Relaxed structures: In8Al8S15I

A second I atom was put on S sites at different distances from the first, in I-doped InAlS2. All runs used one cell of 32 atoms, in which the atoms and the lattice relaxed.

In8Al8S15I (Cm), relaxed in PBEsol:
{"group": "Cm", "cell": {"a": 13.238, "b": 11.821, "c": 10.334, "beta": 91.28}, "sites": [["Al", "4b", 0.0001, 0.1281, 0.9917], ["Al", "4b", 0.0001, 0.1207, 0.5013], ["Al", "4b", 0.0026, 0.3654, 0.531], ["Al", "4b", 0.4999, 0.1262, 0.9933], ["I", "2a", 0.494, 0, 0.3258], ["In", "2a", 0.2302, 0, 0.2199], ["In", "2a", 0.2428, 0.5, 0.7763], ["In", "2a", 0.248, 0, 0.7691], ["In", "2a", 0.2757, 0.5, 0.2332], ["In", "4b", 0.2204, 0.2521, 0.2611], ["In", "4b", 0.2727, 0.2508, 0.7341], ["S", "2a", 0.0106, 0.5, 0.6803], ["S", "2a", 0.0122, 0, 0.6669], ["S", "2a", 0.1281, 0, 0.9858], ["S", "2a", 0.1293, 0.5, 0.9962], ["S", "2a", 0.3707, 0, 0.0046], ["S", "2a", 0.3722, 0.5, 0.0015], ["S", "2a", 0.4899, 0.5, 0.3321], ["S", "4b", 0.0139, 0.249, 0.1586], ["S", "4b", 0.1313, 0.2462, 0.5013], ["S", "4b", 0.3711, 0.2517, 0.5044], ["S", "4b", 0.4861, 0.2487, 0.8273]]}

In4Al4S7I (P1), close pair, relaxed in PBEsol:
32
Lattice="-0.2036 6.0239 6.6534 -0.1714 -6.0226 6.6533 10.2486 -0.0291 0.2915" pbc="T T T"
S 10.088 -0.094 1.997
In 2.364 0.009 3.011
In 7.426 -3.032 3.625
In 7.761 -0.023 3.637
In 2.565 2.989 3.789
S 5.003 -3.051 5.081
S 5.091 3.063 5.093
S 10.098 -0.004 5.225
I 1.519 -3.101 6.702
I 3.237 0.078 6.749
S 1.428 3.028 6.699
Al 5.031 -4.551 6.803
Al 5.272 -1.649 6.809
Al 5.416 1.655 6.813
Al 5.057 4.579 6.805
S 3.297 5.993 6.753
S 6.759 -5.978 6.857
Al 9.59 -4.708 6.93
S 8.171 -2.998 6.89
Al 9.732 -1.405 6.935
S 6.834 -0.057 6.854
Al 9.974 1.496 6.941
S 8.247 2.925 6.89
Al 9.918 4.414 6.94
S 4.904 -3.049 8.518
S 4.993 3.06 8.513
S 10.002 -0.003 8.662
In 2.399 2.988 9.672
In 7.25 -3.03 10.113
In 7.578 -0.023 10.116
In 2.157 0.011 10.435
S 9.809 -0.091 11.884

In4Al4S7I (P1), middle pair, relaxed in PBEsol:
32
Lattice="0.2718 5.9527 7.0042 0.2829 -5.9393 6.9925 10.7843 -0.0088 1.1143" pbc="T T T"
S 7.149 0.007 0.828
S 10.639 -0.091 2.821
In 2.359 0.014 2.895
In 8.82 -0.005 5.076
In 8.687 -2.985 5.249
In 8.942 2.982 5.159
S 0.407 -0.073 5.337
S 5.99 -3.017 5.802
S 6.213 3.026 5.836
I 3.891 0.041 6.851
Al 0.275 4.442 6.958
S 1.993 2.983 7.083
Al 5.718 -4.592 7.387
S 1.856 -2.952 7.434
Al 5.942 -1.497 7.405
Al 5.997 1.615 7.535
Al 5.743 4.473 7.533
S 7.483 -0.006 7.885
S 9.349 2.974 7.862
S 9.243 -2.964 8.001
Al 11.054 1.505 8.07
Al 10.957 -4.42 8.216
Al 10.948 -1.493 8.215
S 5.446 2.969 9.218
I 5.35 -2.945 9.504
S 10.878 0.093 9.833
In 2.774 2.958 9.77
In 1.767 -3.015 10.214
In 2.44 -0.03 10.187
In 8.983 0.003 12.162
S 0.632 0.112 12.345
S 4.285 -0.045 14.219

In4Al4S7I (Cm), far pair, relaxed in PBEsol:
{"group": "Cm", "cell": {"a": 13.407, "b": 12.021, "c": 10.442, "beta": 90.01}, "sites": [["Al", "4b", 0.0012, 0.3676, 0.4686], ["Al", "4b", 0.0012, 0.1324, 0.4685], ["Al", "4b", 0.0019, 0.1271, 0.0124], ["Al", "4b", 0.0019, 0.3729, 0.0124], ["I", "2a", 0.4908, 0.5, 0.6737], ["I", "2a", 0.4908, 0, 0.6737], ["In", "2a", 0.2396, 0, 0.788], ["In", "2a", 0.2396, 0.5, 0.788], ["In", "2a", 0.2616, 0, 0.2293], ["In", "2a", 0.2617, 0.5, 0.2292], ["In", "4b", 0.215, 0.25, 0.7496], ["In", "4b", 0.272, 0.25, 0.255], ["S", "2a", 0.0069, 0.5, 0.3219], ["S", "2a", 0.0069, 0, 0.3218], ["S", "2a", 0.128, 0, 0.0153], ["S", "2a", 0.128, 0.5, 0.0153], ["S", "2a", 0.3756, 0.5, 0.9998], ["S", "2a", 0.3756, 0, 0.9997], ["S", "4b", 0.0139, 0.25, 0.8491], ["S", "4b", 0.1302, 0.25, 0.4944], ["S", "4b", 0.372, 0.25, 0.4882], ["S", "4b", 0.4881, 0.25, 0.174]]}
